Relaxed structures: Fe2CrCSn

The amount of Mn in Fe2CrCSn was varied, by putting it in place of one Cr atom in cells of 30 and 20 atoms. In each cell the atoms and the lattice relaxed.

Mn substituting for Cr in Fe2CrCSn (P4/mmm), 16.7% Mn, spin-polarized, relaxed in PBEsol:
{"group": "C2/m", "cell": {"a": 10.879, "b": 7.653, "c": 8.624, "beta": 108.95}, "sites": [["C", "4i", 0.0827, 0, 0.8345], ["C", "4i", 0.0833, 0.5, 0.8332], ["C", "4i", 0.2496, 0, 0.5006], ["Cr", "2b", 0, 0.5, 0], ["Cr", "4i", 0.1655, 0, 0.6669], ["Cr", "4i", 0.1665, 0.5, 0.6662], ["Fe", "4f", 0.25, 0.25, 0.5], ["Fe", "4i", 0.0836, 0.5, 0.3331], ["Fe", "4i", 0.0838, 0, 0.3319], ["Fe", "4i", 0.2496, 0, 0.0005], ["Fe", "8j", 0.083, 0.2499, 0.8344], ["Mn", "2a", 0, 0, 0], ["Sn", "4h", 0, 0.25, 0.5], ["Sn", "8j", 0.1669, 0.25, 0.1666]]}

Mn substituting for Cr in Fe2CrCSn (P4/mmm), 25% Mn, spin-polarized, relaxed in PBEsol:
{"group": "I4/mmm", "cell": {"a": 7.656, "c": 7.712}, "sites": [["C", "4d", 0, 0.5, 0.25], ["C", "4e", 0, 0, 0.249], ["Cr", "2b", 0, 0, 0.5], ["Cr", "4c", 0, 0.5, 0], ["Fe", "16n", 0, 0.25, 0.2489], ["Mn", "2a", 0, 0, 0], ["Sn", "8h", 0.25, 0.25, 0.5]]}
